Computed properties of Zr6BSi2 (P-62m)

Zr6BSi2 was derived from Ti6BSi2 (P-62m) by replacing Ti by Zr.

Method
Our DFT code relaxed the cell in r2SCAN, with our DFT code's soft PAW datasets, plane waves to 500 eV, Gaussian smearing of 0.1 eV. A copy was also relaxed with PBEsol (our DFT code).

Computing times, on virtual CPUs of a shared AMD EPYC server
Method | k-points | One run
r2SCAN (our DFT code) | 5×5×9 | 42 s on 1 CPU
PBEsol (our DFT code) | 5×5×9 | 24 s on 1 CPU
r2SCAN+rVV10 (our DFT code) | 5×5×9 | 27 s on 1 CPU
OFR2 (VASP) | 5×5×9 | not given
HSE06 (our DFT code) | 5×5×9 | 70 s on 4 CPUs
One run is the wall time to compute the 9-atom cell from scratch, at fixed geometry with those k-points, plus any analysis of its bands, orbitals and charges, which differs between methods.

The resistivity is only the part that phonons cause in a perfect, ordered crystal, by the Boltzmann equation with harmonic phonons and no thermal expansion. In tests, half of 74 compounds measured 1.1 to 2 times r2SCAN's value, or 1.2 to 2.1 times PBEsol's, in part from their defects. A quarter measured more, carbides often several times as much, and a few about a third less than was computed. With a mean free path under about 3 nm a real metal's resistivity begins to saturate. That is left out, and may be why PBEsol puts titanium's and vanadium's about 25% high. Vanadium's is 60% high in r2SCAN, which makes its coupling too strong. The mean over directions is the inverse of the mean conductivity, and is near a polycrystal's value.

Structure
The crystal is hexagonal, P-62m (No. 189), with a = 7.339 Å, c = 3.614 Å. Its sites are B 1b (0, 0, 1/2); Si 2c (1/3, 2/3, 0); Zr 3f (0, 0.2405, 0), 3g (0, 0.5922, 1/2).

Properties
Formation energy (eV/atom): r2SCAN gives −0.671, PBEsol gives −0.672
Volume per atom (Å³): r2SCAN gives 18.73, PBEsol gives 18.15
Resistivity from phonons at 300 K (mean over directions), in μΩ cm: r2SCAN gives 65.1, PBEsol gives 74.5
Bulk modulus (GPa): PBEsol gives 136

It has no band gap in r2SCAN, and the states at the Fermi level are mainly Zr d. It has none in HSE06 either.

Stability
At 0 K, r2SCAN finds no imaginary vibration in a supercell of 144 atoms.